Relaxed structures: InGa3Se3S

One point defect at a time was put into a sheet of InGa3Se3S: Se vacancy (next to 1 Ga and 2 In); Ga-on-In antisite. The perfect cell has 32 atoms. Its lattice was held, and the atoms relaxed.

A sheet of InGa3Se3S, relaxed in PBEsol (GPAW):
32
Lattice="7.5291 6.5245 0 -7.5291 6.5245 0 0 0 18.1176" pbc="T T F"
Se -5.647 7.642 6.498
Se -1.882 7.642 6.498
Se 1.882 7.642 6.498
Se 5.647 7.642 6.498
S -3.765 4.312 6.764
S 0 4.312 6.764
S 3.765 4.312 6.764
S 0 10.837 6.764
Ga -3.765 6.512 7.644
Ga 0 6.512 7.644
Ga 3.765 6.512 7.644
Ga 0 13.037 7.644
Ga -1.882 3.257 7.811
Ga 1.882 3.257 7.811
Ga -1.882 9.782 7.811
Ga 1.882 9.782 7.811
In 0 0.042 10.218
In -3.765 6.567 10.218
In 0 6.567 10.218
In 3.765 6.567 10.218
Ga -1.882 3.229 10.283
Ga 1.882 3.229 10.283
Ga -1.882 9.754 10.283
Ga 1.882 9.754 10.283
Se -3.765 4.279 11.467
Se 0 4.279 11.467
Se 3.765 4.279 11.467
Se 0 10.803 11.467
Se -5.647 7.698 11.605
Se -1.882 7.698 11.605
Se 1.882 7.698 11.605
Se 5.647 7.698 11.605

A neutral Se vacancy (next to 1 Ga and 2 In) in a sheet of InGa3Se3S, 32-atom cell, relaxed in r2SCAN (VASP):
31
Lattice="7.5676 6.5651 0 -7.5676 6.5651 0 0 0 18.1176" pbc="T T F"
Se -5.676 7.666 6.374
Se -1.882 7.683 6.563
Se 1.892 7.673 6.578
Se 5.666 7.683 6.563
S -0.021 4.336 6.782
S 3.805 4.336 6.782
S -3.799 4.355 6.823
S 0.015 10.921 6.823
Ga -7.523 6.581 7.649
Ga -3.828 6.581 7.649
Ga 1.892 3.217 7.671
Ga -0.004 6.523 7.671
Ga 3.788 6.523 7.671
Ga -1.914 3.289 7.819
Ga -1.87 9.854 7.819
Ga 1.892 9.851 7.849
Ga 1.892 3.041 10.149
In -7.223 6.824 10.249
In -4.128 6.824 10.249
Ga -1.921 3.277 10.289
In -0.023 6.538 10.267
In 3.807 6.538 10.267
Ga -1.863 9.842 10.289
Ga 1.892 9.832 10.32
Se 0.083 4.149 11.419
Se 3.701 4.149 11.419
Se -3.81 4.417 11.419
Se 0.026 10.982 11.419
Se -1.992 7.738 11.546
Se 5.776 7.738 11.546
Se 1.892 7.749 11.605

A neutral Se vacancy (next to 1 Ga and 2 In) in a sheet of InGa3Se3S, 32-atom cell, relaxed in PBEsol (GPAW):
31
Lattice="7.5291 6.5245 0 -7.5291 6.5245 0 0 0 18.1176" pbc="T T F"
Se -5.647 7.622 6.342
Se -1.872 7.639 6.551
Se 1.882 7.627 6.561
Se 5.636 7.639 6.551
S -3.78 4.332 6.791
S -0.02 4.308 6.76
S 3.785 4.308 6.76
S 0.015 10.857 6.791
Ga 1.882 3.19 7.689
Ga -0.002 6.487 7.692
Ga 3.766 6.487 7.692
Ga -7.474 6.551 7.651
Ga -3.82 6.551 7.651
Ga -1.903 3.271 7.822
Ga -1.861 9.795 7.822
Ga 1.882 9.79 7.841
Ga 1.882 2.952 10.161
In -7.193 6.789 10.239
In -4.1 6.789 10.239
Ga -1.918 3.267 10.29
In -0.016 6.484 10.274
In 3.781 6.484 10.274
Ga -1.847 9.791 10.29
Ga 1.882 9.777 10.309
Se 0.09 4.115 11.441
Se 3.674 4.115 11.441
Se -3.796 4.415 11.442
Se 0.032 10.939 11.442
Se -1.978 7.681 11.556
Se 1.882 7.698 11.619
Se 5.743 7.681 11.556

A neutral Ga-on-In antisite in a sheet of InGa3Se3S, 32-atom cell, relaxed in r2SCAN (VASP):
32
Lattice="7.5676 6.5651 0 -7.5676 6.5651 0 0 0 18.1176" pbc="T T F"
Se -1.89 7.693 6.514
Se 1.89 7.693 6.514
Se -5.699 7.667 6.59
Se 5.699 7.667 6.59
S -3.779 4.342 6.774
S 3.779 4.342 6.774
S 0 4.354 6.781
S 0 10.936 6.856
Ga -3.766 6.539 7.64
Ga 3.766 6.539 7.64
Ga 0 6.556 7.635
Ga -1.89 3.296 7.801
Ga 1.89 3.296 7.801
Ga -1.904 9.849 7.806
Ga 1.904 9.849 7.806
Ga 0 13.115 7.789
Ga 0 0.029 10.231
In -3.758 6.583 10.223
In 0 6.616 10.23
In 3.758 6.583 10.223
Ga -1.869 3.246 10.267
Ga 1.869 3.246 10.267
Ga -1.911 9.835 10.275
Ga 1.911 9.835 10.275
Se 0 10.974 11.344
Se -3.755 4.272 11.462
Se 0 4.298 11.455
Se 3.755 4.272 11.462
Se -5.771 7.681 11.467
Se 5.771 7.681 11.467
Se -1.892 7.787 11.601
Se 1.892 7.787 11.601

A neutral Ga-on-In antisite in a sheet of InGa3Se3S, 32-atom cell, relaxed in PBEsol (GPAW):
32
Lattice="7.5291 6.5245 0 -7.5291 6.5245 0 0 0 18.1176" pbc="T T F"
Se -1.88 7.647 6.494
Se 1.88 7.647 6.494
Se -5.672 7.622 6.567
Se 5.672 7.622 6.567
S -3.761 4.313 6.745
S 3.761 4.313 6.745
S 0 4.324 6.752
S 0 10.865 6.823
Ga -3.747 6.503 7.648
Ga 0 6.519 7.646
Ga 3.747 6.503 7.648
Ga -1.881 3.274 7.803
Ga 1.881 3.274 7.803
Ga -1.895 9.784 7.808
Ga 1.895 9.784 7.808
Ga 0 13.035 7.792
Ga 0 0.028 10.235
In -3.739 6.542 10.22
In 3.739 6.542 10.22
In 0 6.573 10.226
Ga -1.864 3.23 10.266
Ga 1.864 3.23 10.266
Ga -1.9 9.774 10.275
Ga 1.9 9.774 10.275
Se 0 10.903 11.379
Se -3.74 4.257 11.486
Se 0 4.28 11.477
Se 3.74 4.257 11.486
Se -5.731 7.631 11.493
Se 5.731 7.631 11.493
Se -1.881 7.724 11.612
Se 1.881 7.724 11.612
